Relaxed structures: NdOF

Biaxial strain was applied to NdOF in the (0001) plane. Positive strain is tensile. Indices refer to the conventional cell of the ordered crystal (R-3m). The atoms and the rest of the lattice relaxed, so that the only stress is the imposed one.

NdOF (R-3m), -1.5% biaxial strain in the (0001) plane, spin-polarized, relaxed in PBEsol (VASP):
{"group": "R-3m", "cell": {"a": 3.852, "c": 19.769}, "sites": [["F", "6c", 0, 0, 0.3706], ["Nd", "6c", 0, 0, 0.2418], ["O", "6c", 0, 0, 0.1236]]}

NdOF (R-3m), -3% biaxial strain in the (0001) plane, spin-polarized, relaxed in PBEsol (VASP):
{"group": "R-3m", "cell": {"a": 3.793, "c": 20.087}, "sites": [["F", "6c", 0, 0, 0.3701], ["Nd", "6c", 0, 0, 0.2418], ["O", "6c", 0, 0, 0.1243]]}

NdOF (R-3m), -4.5% biaxial strain in the (0001) plane, spin-polarized, relaxed in PBEsol (VASP):
{"group": "R-3m", "cell": {"a": 3.735, "c": 20.43}, "sites": [["F", "6c", 0, 0, 0.3697], ["Nd", "6c", 0, 0, 0.2418], ["O", "6c", 0, 0, 0.125]]}

NdOF (R-3m), -4.5% biaxial strain in the (0001) plane, other dimensions held, spin-polarized, relaxed in PBEsol (VASP):
{"group": "R-3m", "cell": {"a": 3.735, "c": 19.481}, "sites": [["F", "6c", 0, 0, 0.3691], ["Nd", "6c", 0, 0, 0.2427], ["O", "6c", 0, 0, 0.1237]]}
